Relaxed structures: Ba2GaAl

In Ba2GaAl, one Ga atom in 7 was replaced by Cu or Cd. All runs used one cell of 28 atoms, in which the atoms and the lattice relaxed.

Ba2GaAl (R3m), relaxed in HISS:
{"group": "R3m", "cell": {"a": 4.504, "c": 27.83}, "sites": [["Al", "3a", 0, 0, 0.755], ["Ba", "3a", 0, 0, 0.0015], ["Ba", "3a", 0, 0, 0.175], ["Ga", "3a", 0, 0, 0.4215]]}

Ba2GaAl (R3m), relaxed in HSE06:
{"group": "R3m", "cell": {"a": 4.515, "c": 27.787}, "sites": [["Al", "3a", 0, 0, 0.245], ["Ba", "3a", 0, 0, 0.8249], ["Ba", "3a", 0, 0, 0.9986], ["Ga", "3a", 0, 0, 0.5785]]}

Cu substituting for Ga in Ba2GaAl (R3m), 1 in 7, relaxed in r2SCAN:
{"group": "R3", "cell": {"a": 11.904, "c": 27.747}, "sites": [["Al", "3a", 0, 0, 0.388], ["Al", "9b", 0.047, 0.81, 0.0545], ["Al", "9b", 0.1459, 0.4322, 0.3878], ["Ba", "3a", 0, 0, 0.1423], ["Ba", "3a", 0, 0, 0.9669], ["Ba", "9b", 0.0465, 0.8108, 0.8066], ["Ba", "9b", 0.0466, 0.8108, 0.6358], ["Ba", "9b", 0.142, 0.4282, 0.1416], ["Ba", "9b", 0.1422, 0.428, 0.9677], ["Cu", "3a", 0, 0, 0.7212], ["Ga", "9b", 0.0478, 0.8105, 0.388], ["Ga", "9b", 0.1417, 0.4287, 0.7214]]}

Cu substituting for Ga in Ba2GaAl (R3m), 1 in 7, relaxed in PBEsol:
{"group": "R3", "cell": {"a": 11.721, "c": 26.992}, "sites": [["Al", "3a", 0, 0, 0.5308], ["Al", "9b", 0.047, 0.8099, 0.1974], ["Al", "9b", 0.1468, 0.4332, 0.5306], ["Ba", "3a", 0, 0, 0.1084], ["Ba", "3a", 0, 0, 0.2866], ["Ba", "9b", 0.0464, 0.8105, 0.9512], ["Ba", "9b", 0.0465, 0.8105, 0.777], ["Ba", "9b", 0.1419, 0.4281, 0.286], ["Ba", "9b", 0.1421, 0.4279, 0.109], ["Cu", "3a", 0, 0, 0.864], ["Ga", "9b", 0.0479, 0.8103, 0.5309], ["Ga", "9b", 0.1416, 0.4284, 0.8643]]}

Cu substituting for Ga in Ba2GaAl (R3m), 1 in 7, relaxed in HISS:
{"group": "R3", "cell": {"a": 12.01, "c": 27.626}, "sites": [["Al", "3a", 0, 0, 0.6118], ["Al", "9b", 0.0493, 0.2423, 0.2788], ["Al", "9b", 0.1438, 0.7131, 0.6122], ["Ba", "3a", 0, 0, 0.0329], ["Ba", "3a", 0, 0, 0.8583], ["Ba", "9b", 0.05, 0.2386, 0.5248], ["Ba", "9b", 0.0504, 0.2385, 0.6991], ["Ba", "9b", 0.1451, 0.7136, 0.8628], ["Ba", "9b", 0.1454, 0.7138, 0.0281], ["Cu", "3a", 0, 0, 0.2788], ["Ga", "9b", 0.0438, 0.2361, 0.9453], ["Ga", "9b", 0.1449, 0.7133, 0.2786]]}

Cu substituting for Ga in Ba2GaAl (R3m), 1 in 7, relaxed in HSE06:
{"group": "R3", "cell": {"a": 12.021, "c": 27.587}, "sites": [["Al", "3a", 0, 0, 0.3882], ["Al", "9b", 0.0466, 0.8104, 0.0545], ["Al", "9b", 0.1415, 0.4259, 0.3878], ["Ba", "3a", 0, 0, 0.1419], ["Ba", "3a", 0, 0, 0.9669], ["Ba", "9b", 0.0469, 0.8116, 0.8044], ["Ba", "9b", 0.0471, 0.8118, 0.638], ["Ba", "9b", 0.1442, 0.428, 0.142], ["Ba", "9b", 0.1448, 0.4282, 0.9675], ["Cu", "3a", 0, 0, 0.7212], ["Ga", "9b", 0.0469, 0.8114, 0.3881], ["Ga", "9b", 0.1411, 0.4301, 0.7214]]}

Cd substituting for Ga in Ba2GaAl (R3m), 1 in 7, relaxed in r2SCAN:
{"group": "R3", "cell": {"a": 12.001, "c": 27.811}, "sites": [["Al", "3a", 0, 0, 0.6119], ["Al", "9b", 0.0501, 0.247, 0.2788], ["Al", "9b", 0.143, 0.713, 0.6122], ["Ba", "3a", 0, 0, 0.0326], ["Ba", "3a", 0, 0, 0.8586], ["Ba", "9b", 0.0483, 0.2377, 0.699], ["Ba", "9b", 0.0484, 0.2381, 0.5251], ["Ba", "9b", 0.1402, 0.7147, 0.0317], ["Ba", "9b", 0.1404, 0.7148, 0.8591], ["Cd", "3a", 0, 0, 0.2787], ["Ga", "9b", 0.0447, 0.2356, 0.9454], ["Ga", "9b", 0.1434, 0.7117, 0.2786]]}

Cd substituting for Ga in Ba2GaAl (R3m), 1 in 7, relaxed in PBEsol:
{"group": "R3", "cell": {"a": 11.821, "c": 27.045}, "sites": [["Al", "3a", 0, 0, 0.612], ["Al", "9b", 0.0503, 0.2473, 0.2789], ["Al", "9b", 0.1432, 0.713, 0.6122], ["Ba", "3a", 0, 0, 0.0342], ["Ba", "3a", 0, 0, 0.8569], ["Ba", "9b", 0.0484, 0.2377, 0.7006], ["Ba", "9b", 0.0485, 0.2382, 0.5235], ["Ba", "9b", 0.14, 0.7148, 0.0332], ["Ba", "9b", 0.1402, 0.7148, 0.8576], ["Cd", "3a", 0, 0, 0.2788], ["Ga", "9b", 0.045, 0.2356, 0.9453], ["Ga", "9b", 0.1428, 0.7111, 0.2785]]}

Cd substituting for Ga in Ba2GaAl (R3m), 1 in 7, relaxed in HISS:
{"group": "R3", "cell": {"a": 12.042, "c": 27.796}, "sites": [["Al", "3a", 0, 0, 0.3882], ["Al", "9b", 0.0462, 0.8098, 0.0545], ["Al", "9b", 0.1359, 0.4189, 0.3878], ["Ba", "3a", 0, 0, 0.1412], ["Ba", "3a", 0, 0, 0.9677], ["Ba", "9b", 0.0482, 0.8067, 0.6356], ["Ba", "9b", 0.0483, 0.807, 0.807], ["Ba", "9b", 0.1436, 0.4286, 0.1413], ["Ba", "9b", 0.144, 0.4291, 0.968], ["Cd", "3a", 0, 0, 0.7212], ["Ga", "9b", 0.0448, 0.8103, 0.3881], ["Ga", "9b", 0.1422, 0.4314, 0.7213]]}

Cd substituting for Ga in Ba2GaAl (R3m), 1 in 7, relaxed in HSE06:
{"group": "R3", "cell": {"a": 12.061, "c": 27.748}, "sites": [["Al", "3a", 0, 0, 0.3881], ["Al", "9b", 0.0463, 0.8098, 0.0545], ["Al", "9b", 0.1363, 0.4194, 0.3878], ["Ba", "3a", 0, 0, 0.1414], ["Ba", "3a", 0, 0, 0.9675], ["Ba", "9b", 0.0482, 0.8067, 0.6353], ["Ba", "9b", 0.0483, 0.8069, 0.8072], ["Ba", "9b", 0.1434, 0.4286, 0.1415], ["Ba", "9b", 0.1438, 0.4291, 0.9678], ["Cd", "3a", 0, 0, 0.7212], ["Ga", "9b", 0.0448, 0.8101, 0.3881], ["Ga", "9b", 0.1423, 0.4312, 0.7214]]}
